GeBi3InSe7 (P3m1)

GeBi3InSe7 was built from GeBi3SbTe7 (P3m1; itself made from GeBi4Te7 by substitution) by replacing Te by Se, then replacing Sb by In.

How was it computed?
Structure relaxed by r2SCAN+rVV10 in our DFT code. Also run on that structure: the hybrid HSE06 (VASP). Relaxed separately: rVV10 (our DFT code).

Computing times, on virtual CPUs of a shared Intel Xeon (Granite Rapids) server
Method | k-points | One run
r2SCAN+rVV10 (our DFT code) | 9×9×2 | 2.7 min on 4 CPUs
r2SCAN+rVV10 (VASP) | 9×9×2 | not given
rVV10 (our DFT code) | 9×9×2 | 2.8 min on 2 CPUs
r2SCAN (VASP) | 9×9×2 | not given
HSE06 (VASP) | 5×5×1 | not given
One run is the wall time to compute the 12-atom cell from scratch, at fixed geometry with those k-points, plus any analysis of its bands, orbitals and charges, which differs between methods.

Spin-orbit coupling is left out of the properties listed below, though the crystal holds Bi.

Where are the atoms?
The crystal is trigonal (P3m1). Its primitive cell in POSCAR format:
GeBi3InSe7
1.0
2.0364 -3.5271 0
2.0364 3.5271 0
0 0 22.6261
Ge In Se Bi
1 1 7 3
Direct
0 0 0.0016
0.3333 0.6667 0.4134
0.3333 0.6667 0.932
0 0 0.4917
0 0 0.7744
0 0 0.2284
0.6667 0.3333 0.0701
0.6667 0.3333 0.3565
0.3333 0.6667 0.6492
0.6667 0.3333 0.8448
0.6667 0.3333 0.5794
0.3333 0.6667 0.1585

In has 6 Se at 2.68 to 2.94 Å; Ge has 6 Se at 2.82 to 2.83 Å; Bi has 6 Se at 2.83 to 3.09 Å.

What does the calculation predict?
Property | Method and value
Band gap (eV) | r2SCAN+rVV10 gives 0.79, HSE06 gives 1.00, rVV10 gives 0.39
Formation energy (eV/atom) | r2SCAN+rVV10 gives −0.435, rVV10 gives −0.376
Volume per atom (Å³) | r2SCAN+rVV10 gives 27.09, rVV10 gives 28.19
Harmonic-mean hole mass (m_e) | r2SCAN+rVV10 gives 0.48, rVV10 gives 0.38

In r2SCAN+rVV10 the gap is direct; the valence edge is mainly Se p; the conduction edge is mainly Bi p, Ge p and Se s.